Cu9InSnSb (P4mm)

Cu9InSnSb was built from Ag9InSnSb (P4mm; itself made from Ag3In by substitution) by replacing Ag by Cu.

How was it computed?
The geometry is from PBE (VASP, 500 eV cutoff) under symmetry constraints. Values from the machine-learned potential MACE-MPA-0 follow a separate relaxation.

Computing times, on virtual CPUs of a shared server
Method | k-points | One run
PBE (VASP) | 7×7×3 | 5.4 min on 1 CPU
MACE-MPA-0 | n/a | under 1 s on 1 CPU
One run is the wall time to compute the 12-atom cell from scratch, at fixed geometry with those k-points, plus any analysis of its bands, orbitals and charges, which differs between methods.

The density of states is a broadened average over interpolated bands, and can be 20% or more from the value at the Fermi level itself.

Where are the atoms?
The crystal is tetragonal (P4mm). Its primitive cell in fractional coordinates:
a, b, c = 3.878, 3.878, 11.726 Å; α, β, γ = 90°, 90°, 90°
Cu 0 0.5 0.8349
Cu 0.5 0.5 0.9989
Cu 0.5 0 0.8349
Cu 0 0.5 0.4988
Cu 0.5 0.5 0.6659
Cu 0.5 0 0.4988
Cu 0 0.5 0.1665
Cu 0.5 0.5 0.335
Cu 0.5 0 0.1665
In 0 0 0.3324
Sn 0 0 0.0014
Sb 0 0 0.6661

What does the calculation predict?
Property | Method and value
Formation energy (eV/atom) | PBE gives 0.055, MACE-MPA-0 gives 0.050
Volume per atom (Å³) | PBE gives 14.70, MACE-MPA-0 gives 14.54
Bulk modulus (GPa) | MACE-MPA-0 gives 106
Density of states within 0.4 eV of E_F (states/eV per atom) | PBE gives 0.30

It has no band gap in PBE.

What is known of its stability?
At 0 K, MACE-MPA-0 finds no imaginary vibration in a supercell of 48 atoms. In PBE it is unstable against its elements.